Computed properties of NbNiAl2 (Pmmn)

This crystal was built from NbNiCu2 (Pmmn) by replacing Cu by Al.

Method
Structure relaxed by r2SCAN in our DFT code. Relaxed separately: PBEsol (our DFT code).

Computing times, on virtual CPUs of a shared AMD EPYC server
Method | k-points | One run
r2SCAN (our DFT code) | 8×7×8 | 49 s on 1 CPU
PBEsol (our DFT code) | 8×7×8 | 26 s on 1 CPU
r2SCAN+rVV10 (VASP) | 8×7×8 | not given
HSE06 (our DFT code) | 7×6×7 | 57 s on 4 CPUs
HSEsol (our DFT code) | 7×6×7 | 55 s on 4 CPUs
One run is the wall time to compute the 8-atom cell from scratch, at fixed geometry with those k-points, plus any analysis of its bands, orbitals and charges, which differs between methods.

The cell's proportions changed by 31% as it relaxed. The properties listed below are for a state with no moment on Ni. The resistivity is only the part that phonons cause in a perfect, ordered crystal, by the Boltzmann equation with harmonic phonons and no thermal expansion. In tests, half of 74 compounds measured 1.1 to 2 times r2SCAN's value, or 1.2 to 2.1 times PBEsol's, in part from their defects. A quarter measured more, carbides often several times as much, and a few about a third less than was computed. With a mean free path under about 3 nm a real metal's resistivity begins to saturate. That is left out, and may be why PBEsol puts titanium's and vanadium's about 25% high. Vanadium's is 60% high in r2SCAN, which makes its coupling too strong. The mean over directions is the inverse of the mean conductivity, and is near a polycrystal's value.

Structure
The crystal is orthorhombic (Pmmn). Its primitive cell in extended XYZ format, in Å:
8
Lattice="3.9713 0 0 0 5.3207 0 0 0 5.5043" pbc="T T T"
Ni 1.986 0 1.41
Ni 0 2.66 4.094
Al 1.986 3.987 3.572
Al 0 3.994 1.932
Al 1.986 1.334 3.572
Al 0 1.327 1.932
Nb 1.986 2.66 0.487
Nb 0 0 5.017

Stability
At 0 K, r2SCAN finds no imaginary vibration in a supercell of 96 atoms.

Properties
Method | Formation energy (eV/atom) | Volume per atom (Å³) | Resistivity from phonons at 300 K (mean over directions), in μΩ cm | Bulk modulus (GPa)
r2SCAN | −0.397 | 14.54 | 77.1 | n/a
PBEsol | −0.367 | 14.41 | 76.0 | 155

It has no band gap in r2SCAN, and the states at the Fermi level are mainly Nb d and Ni d. It has none in HSE06 or HSEsol either. The machine-learned potential SevenNet-0 has no result, as it relaxes the crystal to another structure.